Crystal record: Ti6AlSi (P-6m2)

Ti6AlSi was derived from Ti6GaSi (P-6m2) by replacing Ga by Al.

Our DFT code relaxed the cell in r2SCAN, with our DFT code's soft PAW datasets, plane waves to 500 eV, Gaussian smearing of 0.1 eV. A copy was also relaxed with the hybrid HSE06 (our DFT code), PBEsol (our DFT code) and the machine-learned potential PET-OMat-S.

Computing times, on virtual CPUs of a shared Intel Xeon server
Method | k-points | One run
r2SCAN (our DFT code) | 8×8×9 | 2 min on 1 CPU
r2SCAN (VASP) | 8×8×9 | not given
PBEsol (our DFT code) | 8×8×9 | 78 s on 1 CPU
OFR2 (VASP) | 8×8×9 | not given
r2SCAN+SOC (our DFT code) | 8×8×9 | 3.1 min on 2 CPUs
HSE06 (our DFT code) | 8×8×9 | 3.2 min on 8 CPUs
PET-OMat-S | n/a | under 1 s on 1 CPU
One run is the wall time to compute the 8-atom cell from scratch, at fixed geometry with those k-points, plus any analysis of its bands, orbitals and charges, which differs between methods.

HSE06 tends to make a metal's bands too wide and its moments too large, so a GGA is often nearer to measurement. The density of states is a broadened average over interpolated bands, and can be 20% or more from the value at the Fermi level itself.

The crystal is hexagonal (P-6m2). Its primitive cell in extended XYZ format, in Å:
8
Lattice="5.6855 0 0 -2.8428 4.9238 0 0 0 4.5704" pbc="T T T"
Si 0 3.283 2.285
Ti 1.37 2.491 0
Ti -1.37 2.491 0
Ti 0 4.865 0
Ti 4.291 0.805 2.285
Ti 1.394 0.805 2.285
Ti 2.843 3.314 2.285
Al 0 0 0

Property | Method and value
Formation energy (eV/atom) | r2SCAN gives −0.396, HSE06 gives −0.394, PBEsol gives −0.400, PET-OMat-S gives −0.371
Volume per atom (Å³) | r2SCAN gives 15.99, HSE06 gives 15.86, PBEsol gives 15.59, PET-OMat-S gives 16.14
Bulk modulus (GPa) | PBEsol gives 132
Density of states at E_F (states/eV per atom) | r2SCAN gives 0.66, HSE06 gives 0.43, PBEsol gives 0.77
Shear modulus (GPa) | PBEsol gives 35
Highest phonon at Γ (cm⁻¹) | PBEsol gives 332, PET-OMat-S gives 355

It has no band gap in r2SCAN, and the states at the Fermi level are mainly Ti d. It has none in HSE06 either.

At 0 K, PBEsol finds no imaginary vibration at the zone centre, though PET-OMat-S finds it unstable against strain.